Relaxed structures: CuBiSeCl2

Biaxial strain was applied to CuBiSeCl2 in the (001) plane. Positive strain is tensile. The atoms and the rest of the lattice relaxed, so that the only stress is the imposed one.

CuBiSeCl2 (Cmcm), +0.8% biaxial strain in the (001) plane, relaxed in r2SCAN+D3(BJ) (VASP):
{"group": "Cmcm", "cell": {"a": 4.134, "b": 12.808, "c": 8.639}, "sites": [["Bi", "4c", 0, 0.2865, 0.25], ["Cl", "8f", 0, 0.3502, 0.5599], ["Cu", "4a", 0, 0, 0], ["Se", "4c", 0, 0.0663, 0.75]]}

CuBiSeCl2 (Cmcm), +0.8% biaxial strain in the (001) plane, relaxed in rev-vdW-DF2 (Quantum ESPRESSO) (doubtful):
{"group": "Cmcm", "cell": {"a": 4.156, "b": 12.968, "c": 8.62}, "sites": [["Bi", "4c", 0, 0.2841, 0.25], ["Cl", "8f", 0, 0.3488, 0.5618], ["Cu", "4a", 0, 0, 0], ["Se", "4c", 0, 0.0679, 0.75]]}

CuBiSeCl2 (Cmcm), +1.6% biaxial strain in the (001) plane, relaxed in r2SCAN+D3(BJ) (VASP):
{"group": "Cmcm", "cell": {"a": 4.166, "b": 12.91, "c": 8.597}, "sites": [["Bi", "4c", 0, 0.2873, 0.75], ["Cl", "8f", 0, 0.3496, 0.0603], ["Cu", "4a", 0, 0, 0], ["Se", "4c", 0, 0.0672, 0.25]]}

CuBiSeCl2 (Cmcm), +1.6% biaxial strain in the (001) plane, relaxed in rev-vdW-DF2 (Quantum ESPRESSO) (doubtful):
{"group": "Cmcm", "cell": {"a": 4.189, "b": 13.071, "c": 8.578}, "sites": [["Bi", "4c", 0, 0.2849, 0.75], ["Cl", "8f", 0, 0.3481, 0.0623], ["Cu", "4a", 0, 0, 0], ["Se", "4c", 0, 0.0688, 0.25]]}

CuBiSeCl2 (Cmcm), +2.4% biaxial strain in the (001) plane, relaxed in r2SCAN+D3(BJ) (VASP):
{"group": "Cmcm", "cell": {"a": 4.199, "b": 13.011, "c": 8.558}, "sites": [["Bi", "4c", 0, 0.2881, 0.75], ["Cl", "8f", 0, 0.349, 0.0607], ["Cu", "4a", 0, 0, 0], ["Se", "4c", 0, 0.0681, 0.25]]}

CuBiSeCl2 (Cmcm), +2.4% biaxial strain in the (001) plane, relaxed in rev-vdW-DF2 (Quantum ESPRESSO) (doubtful):
{"group": "Cmcm", "cell": {"a": 4.222, "b": 13.174, "c": 8.554}, "sites": [["Bi", "4c", 0, 0.2858, 0.25], ["Cl", "8f", 0, 0.3474, 0.5625], ["Cu", "4a", 0, 0, 0], ["Se", "4c", 0, 0.0695, 0.75]]}

CuBiSeCl2 (Cmcm), +2.4% biaxial strain in the (001) plane, other dimensions held, relaxed in r2SCAN+D3(BJ) (VASP):
{"group": "Cmcm", "cell": {"a": 4.199, "b": 13.011, "c": 8.683}, "sites": [["Bi", "4c", 0, 0.29, 0.75], ["Cl", "8f", 0, 0.3492, 0.0588], ["Cu", "4a", 0, 0, 0], ["Se", "4c", 0, 0.0661, 0.25]]}

CuBiSeCl2 (Cmcm), +2.4% biaxial strain in the (001) plane, other dimensions held, relaxed in rev-vdW-DF2 (Quantum ESPRESSO) (doubtful):
{"group": "Cmcm", "cell": {"a": 4.222, "b": 13.174, "c": 8.667}, "sites": [["Bi", "4c", 0, 0.2875, 0.25], ["Cl", "8f", 0, 0.3475, 0.5611], ["Cu", "4a", 0, 0, 0], ["Se", "4c", 0, 0.0677, 0.75]]}
